B4NP2As (Amm2)

The starting structure is that of BP (F-43m), with 1/4 of the P replaced by N and 1/4 of the P replaced by As in one ordered arrangement.

How was it computed?
The geometry is from PBEsol (Quantum ESPRESSO, 90 Ry cutoff) under symmetry constraints. Values from the machine-learned potential PET-OMat-S and r2SCAN (VASP) follow a separate relaxation.

Computing times, on virtual CPUs of a shared server
Method | k-points | One run
PBEsol (Quantum ESPRESSO) | 8×5×5 | 2.6 min on 2 CPUs
r2SCAN (VASP) | 8×5×5 | not given
PET-OMat-S | n/a | under 1 s on 1 CPU
One run is the wall time to compute the 8-atom cell from scratch, at fixed geometry with those k-points, plus any analysis of its bands, orbitals and charges, which differs between methods.

A machine-learned potential finds that this structure, once disturbed, distorts and gains at least 55 meV per atom. The formation energy's elemental references include orthorhombic P.

Where are the atoms?
The crystal is orthorhombic (Amm2). Its primitive cell in fractional coordinates:
a, b, c = 3.11, 5.38, 5.38 Å; α, β, γ = 70.76°, 90°, 90°
B 0 0.983 0.983
B 0.5 0.974 0.5442
B 0.5 0.5442 0.974
B 0 0.5042 0.5042
N 0.5 0.8706 0.8706
P 0 0.383 0.8691
P 0 0.8691 0.383
As 0.5 0.3718 0.3718

What does the calculation predict?
Property | Method and value
Band gap (eV) | PBEsol gives 0.00, r2SCAN gives 0.18
Formation energy (eV/atom) | PBEsol gives −0.160, PET-OMat-S gives −0.118
Volume per atom (Å³) | PBEsol gives 10.62, PET-OMat-S gives 10.85, r2SCAN gives 10.75
Highest TO phonon at Γ (cm⁻¹) | PET-OMat-S gives 906

It has no band gap in PBEsol. The tight-binding model GFN1-xTB disagrees on the band gap, giving 0.62 eV.

What is known of its stability?
At 0 K, PET-OMat-S finds it unstable against strain.